Relaxed structures: Ti4SnC2Se

In Ti4SnC2Se, every Sn atom was replaced by Ge, Zr or Pb. Each began in the structure of Ti4SnC2Se, and the atoms and the lattice relaxed within its symmetry.

Ti4GeC2Se (P-6m2), relaxed in PBEsol (GPAW):
{"group": "P-6m2", "cell": {"a": 3.144, "c": 12.206}, "sites": [["C", "2h", "1/3", "2/3", 0.2579], ["Ge", "1e", "2/3", "1/3", 0], ["Se", "1b", 0, 0, 0.5], ["Ti", "2g", 0, 0, 0.167], ["Ti", "2i", "2/3", "1/3", 0.3506]]}

Ti4ZrC2Se (P-6m2), relaxed in PBEsol (GPAW):
{"group": "P-6m2", "cell": {"a": 3.133, "c": 13.308}, "sites": [["C", "2h", "1/3", "2/3", 0.2778], ["Se", "1b", 0, 0, 0.5], ["Ti", "2g", 0, 0, 0.1932], ["Ti", "2i", "2/3", "1/3", 0.3624], ["Zr", "1e", "2/3", "1/3", 0]]}

Ti4PbC2Se (P-6m2), relaxed in PBEsol (GPAW):
{"group": "P-6m2", "cell": {"a": 3.207, "c": 12.69}, "sites": [["C", "2h", "1/3", "2/3", 0.2698], ["Pb", "1e", "2/3", "1/3", 0], ["Se", "1b", 0, 0, 0.5], ["Ti", "2g", 0, 0, 0.187], ["Ti", "2i", "2/3", "1/3", 0.3575]]}

Ti4GeC2Se (P-6m2), held on the lattice of Ti4SnC2Se, relaxed in r2SCAN (VASP):
{"group": "P-6m2", "cell": {"a": 3.218, "c": 12.683}, "sites": [["C", "2h", "1/3", "2/3", 0.2596], ["Ge", "1e", "2/3", "1/3", 0], ["Se", "1b", 0, 0, 0.5], ["Ti", "2g", 0, 0, 0.1706], ["Ti", "2i", "2/3", "1/3", 0.3497]]}

Ti4GeC2Se (P-6m2), held on the lattice of Ti4SnC2Se, relaxed in PBEsol (GPAW):
{"group": "P-6m2", "cell": {"a": 3.183, "c": 12.6}, "sites": [["C", "2h", "1/3", "2/3", 0.2596], ["Ge", "1e", "2/3", "1/3", 0], ["Se", "1b", 0, 0, 0.5], ["Ti", "2g", 0, 0, 0.1708], ["Ti", "2i", "2/3", "1/3", 0.3504]]}
